Relaxed structures: ScPd

Superlattices of ScPd and ScNi were built with (100) interfaces. Each has n planes of Pd and then n of Ni, and n was varied. Each stands free: its atoms and lattice relaxed, so the two kinds of layer share one in-plane lattice. The two pure crystals are given unstrained, in the same structure.

ScPd (Pm-3m), relaxed in PBEsol (VASP):
{"group": "Pm-3m", "cell": {"a": 3.267}, "sites": [["Pd", "1b", 0.5, 0.5, 0.5], ["Sc", "1a", 0, 0, 0]]}

Sc2NiPd (P4/mmm), 2 + 2 superlattice, relaxed in PBEsol (VASP):
{"group": "P4/mmm", "cell": {"a": 3.181, "c": 12.942}, "sites": [["Ni", "2g", 0, 0, 0.3797], ["Pd", "2g", 0, 0, 0.1297], ["Sc", "1c", 0.5, 0.5, 0], ["Sc", "1d", 0.5, 0.5, 0.5], ["Sc", "2h", 0.5, 0.5, 0.261]]}

Sc2NiPd (P4/mmm), 3 + 3 superlattice, relaxed in PBEsol (VASP):
{"group": "P4/mmm", "cell": {"a": 3.195, "c": 19.254}, "sites": [["Ni", "1b", 0, 0, 0.5], ["Ni", "2g", 0, 0, 0.3401], ["Pd", "1a", 0, 0, 0], ["Pd", "2g", 0, 0, 0.1736], ["Sc", "2h", 0.5, 0.5, 0.087], ["Sc", "2h", 0.5, 0.5, 0.2608], ["Sc", "2h", 0.5, 0.5, 0.4204]]}

Sc2NiPd (P4/mmm), 4 + 4 superlattice, relaxed in PBEsol (VASP):
{"group": "P4/mmm", "cell": {"a": 3.224, "c": 25.167}, "sites": [["Ni", "2g", 0, 0, 0.3199], ["Ni", "2g", 0, 0, 0.4402], ["Pd", "2g", 0, 0, 0.0652], ["Pd", "2g", 0, 0, 0.195], ["Sc", "1c", 0.5, 0.5, 0], ["Sc", "1d", 0.5, 0.5, 0.5], ["Sc", "2h", 0.5, 0.5, 0.1301], ["Sc", "2h", 0.5, 0.5, 0.2599], ["Sc", "2h", 0.5, 0.5, 0.38]]}

ScNi (Pm-3m), relaxed in PBEsol (VASP):
{"group": "Pm-3m", "cell": {"a": 3.123}, "sites": [["Ni", "1b", 0.5, 0.5, 0.5], ["Sc", "1a", 0, 0, 0]]}
